Relaxed structures: ZrPtS4

A uniaxial stress strained ZrPtS4 along [010]. Positive strain is tensile. Indices refer to the conventional cell of the ordered crystal (P2/m). On the hexagonal axes of the simpler crystal in which Zr and Pt aren't told apart, [010] is of the type <11-20>. The atoms and the rest of the lattice relaxed, so that the only stress is the imposed one.

ZrPtS4 (P2/m), -3% uniaxial strain along [010], relaxed in PBE+D3(BJ) (VASP):
{"group": "P2/m", "cell": {"a": 5.685, "b": 3.5, "c": 5.866, "beta": 92.08}, "sites": [["Pt", "1a", 0, 0, 0], ["S", "2m", 0.2693, 0, 0.6842], ["S", "2n", 0.2519, 0.5, 0.1494], ["Zr", "1f", 0, 0.5, 0.5]]}

ZrPtS4 (P2/m), -4.5% uniaxial strain along [010], relaxed in PBE+D3(BJ) (VASP):
{"group": "P2/m", "cell": {"a": 5.714, "b": 3.446, "c": 5.886, "beta": 91.69}, "sites": [["Pt", "1a", 0, 0, 0], ["S", "2m", 0.2694, 0, 0.6846], ["S", "2n", 0.253, 0.5, 0.1502], ["Zr", "1f", 0, 0.5, 0.5]]}

ZrPtS4 (P2/m), -4.5% uniaxial strain along [010], other dimensions held, relaxed in PBE+D3(BJ) (VASP):
{"group": "P2/m", "cell": {"a": 5.625, "b": 3.446, "c": 5.825, "beta": 92.92}, "sites": [["Pt", "1a", 0, 0, 0], ["S", "2m", 0.275, 0, 0.6884], ["S", "2n", 0.2582, 0.5, 0.1544], ["Zr", "1f", 0, 0.5, 0.5]]}
